HfWCo2 (P4/mmm)

This crystal was modelled from HfWRu2 (Pmmm; itself made from TaRu by substitution) by replacing Ru by Co.

How was it computed?
VASP relaxed the cell in PBEsol, with PBE PAW potentials (Co, Hf_pv, W_sv), a 450 eV cutoff, Gaussian smearing of 0.1 eV. That geometry also served for LAK (VASP).

Computing times, on virtual CPUs of a shared server
Method | k-points | One run
PBEsol (VASP) | 13×11×6 | 1.8 min on 1 CPU
LAK (VASP) | 13×11×6 | 11 min on 2 CPUs
One run is the wall time to compute the 4-atom cell from scratch, at fixed geometry with those k-points, plus any analysis of its bands, orbitals and charges, which differs between methods.

The cell's proportions changed by 38% as it relaxed. The density of states is a broadened average over interpolated bands, and can be 20% or more from the value at the Fermi level itself. The properties listed below are for a state with no moment on Co. The Fermi velocity is from interpolated bands, which at times puts it 10 to 20% too low.

Where are the atoms?
The crystal is tetragonal (P4/mmm). Its primitive cell in POSCAR format:
HfWCo2
1.0
2.788 0 0
0 2.788 0
0 0 7.0553
Co Hf W
2 1 1
Direct
0 0 0.7649
0 0 0.2351
0.5 0.5 0.5
0.5 0.5 0

What does the calculation predict?
Method | Formation energy (eV/atom) | Volume per atom (Å³) | Density of states at E_F (states/eV per atom) | Mean Fermi velocity (10⁵ m/s)
PBEsol | −0.062 | 13.71 | 0.96 | 3.0
LAK | n/a | n/a | 0.75 | 3.6

It has no band gap in PBEsol. The machine-learned potential SevenNet-l3i5 has no result, as it relaxes the crystal to another structure.